In5Zn (Cmmm)

In5Zn was modelled from In5Sn (Cmmm) by replacing Sn by Zn.

We optimised the atoms and lattice with plane-wave r2SCAN in our DFT code, keeping the symmetry. For comparison we relaxed it with the hybrid HSE06 (our DFT code).

Computing times, on virtual CPUs of a shared AMD EPYC server
Method | k-points | One run
r2SCAN (our DFT code) | 8×8×9 | 73 s on 1 CPU
r2SCAN+SOC (our DFT code) | 8×8×9 | 84 s on 2 CPUs
HSE06 (our DFT code) | 7×7×7 | 54 s on 6 CPUs
One run is the wall time to compute the 6-atom cell from scratch, at fixed geometry with those k-points, plus any analysis of its bands, orbitals and charges, which differs between methods.

The plasma energy is the unscreened one, from the bands' slopes on the Fermi surface, which was sampled on a fine grid of its own, and not on the k-mesh. It is not the plasmon's energy, which is shifted by transitions between bands. Among metals that have been measured, Drude fits to optical data mostly come within 10% of such values for simple and noble metals. They are up to about 40% lower for transition metals and their compounds, and lower still for strongly correlated ones. The mean over directions is a root mean square. The product ρλ of resistivity and mean free path follows from the Fermi surface alone, which was sampled on a fine grid of its own, and not on the k-mesh. It assumes one mean free path λ for all electrons, and gives neither ρ nor λ by itself. The smaller it is, the less resistivity a thin film's or wire's surfaces add. As a guide to real films it is rough: among metals that have been measured, fits to resistivity against thickness match it for some, and are larger for most, at times tenfold. The mean over directions is a harmonic one. HSE06 tends to make a metal's bands too wide and its moments too large, so a GGA is often nearer to measurement.

The crystal is orthorhombic (Cmmm). Its primitive cell in JSON:
{"lattice_angstrom": [[2.518, -6.6348, 0.0], [2.518, 6.6348, 0.0], [0.0, 0.0, 4.3908]], "species": ["In", "In", "In", "In", "In", "Zn"], "fractional": [[0.0, 0.0, 0.0], [0.6519, 0.3481, 0.0], [0.3481, 0.6519, 0.0], [0.8319, 0.1681, 0.5], [0.1681, 0.8319, 0.5], [0.5, 0.5, 0.5]]}

Property | r2SCAN | HSE06
Formation energy (eV/atom) | 0.066 | 0.048
Volume per atom (Å³) | 24.45 | 24.99
Drude plasma energy (mean over directions), in eV | 10.31 | n/a
Resistivity times mean free path, ρλ (mean over directions), in 10⁻¹⁶ Ω m² | 7.07 | n/a

It has no band gap in r2SCAN, and the states at the Fermi level are mainly In p and In s. It has none in HSE06 either. BEEF-vdW in the program VASP disagrees on the volume per atom, giving 26.86 Å³.

At 0 K, PBEsol in our DFT code finds an imaginary vibration in a supercell of 162 atoms, which may only come from too few k-points. In r2SCAN it is unstable against its elements.